Trigonal Cd8S6SeTe from first principles

The starting structure is that of CdS (F-43m), with 1/8 of the S replaced by Se and 1/8 of the S replaced by Te in one ordered arrangement.

Method
The geometry is from r2SCAN (500 eV cutoff) under symmetry constraints. Single-point runs followed with the hybrid HSE06.

Computing times, on virtual CPUs of a shared AMD EPYC server
Method | k-points | One run
r2SCAN | 7×7×7 | 2 min on 4 CPUs
HSE06 | 4×4×4 | 63 s on 8 CPUs
HSEsol | 4×4×4 | 74 s on 8 CPUs
One run is the wall time to compute the 16-atom cell from scratch, at fixed geometry with those k-points, plus any analysis of its bands, orbitals and charges, which differs between methods.

Spin-orbit coupling is left out of the properties listed below, though the crystal holds Te. The formation energy's elemental references include the S8 molecule. For the thermal conductivity, force constants were fitted to randomly displaced supercells, with k-meshes of their own, for the phonons' Boltzmann equation with three-phonon, four-phonon and isotope scattering. The crystal is perfect, ordered and at its 0 K volume, and conduction and scattering by electrons are left out. With r2SCAN or PBEsol, half of about 90 measured crystals came within a fifth and nine in ten within a factor of 2, not counting the softest and most anharmonic, for which no value is given. Heat that tunnels between modes is added, by Wigner's formula. Where a gap was too narrow for Born charges, long-range dipole forces are left out, which in tests changed a value by up to about 10%. A random alloy can conduct several times less than an ordered one, and tens of times less if its masses differ widely. A learned potential lacks long-range dipole forces, and is typically 10 to 25% from DFT.

Structure
The crystal is trigonal (R3m). Its primitive cell in POSCAR format:
Cd8S6SeTe
1.0
-2.1178 3.6681 0
2.1178 3.6681 0
-2.1178 -1.2227 -27.7178
S Se Cd Te
6 1 8 1
Direct
0.4099 0.1803 0.7704
0.7833 0.4333 0.65
0.1568 0.6864 0.5296
0.5303 0.9394 0.4092
0.9037 0.1925 0.2888
0.2772 0.4455 0.1683
0.0343 0.9314 0.897
0.0027 0.9946 0.992
0.3793 0.2415 0.8622
0.7527 0.4946 0.7419
0.1262 0.7477 0.6215
0.4996 0.0008 0.5011
0.8731 0.2538 0.3807
0.2466 0.5069 0.2603
0.6202 0.7596 0.1394
0.6542 0.6917 0.0375

Properties
Band gap (eV): r2SCAN gives 0.12, HSE06 gives 0.53
Formation energy (eV/atom): r2SCAN gives −0.762
Volume per atom (Å³): r2SCAN gives 26.91
Mean lattice thermal conductivity at 300 K (W/(m K)): r2SCAN gives 4.74

The r2SCAN gap is so narrow that the bands may be crossed or inverted.

Stability
At 0 K, r2SCAN finds no imaginary vibration at the zone centre.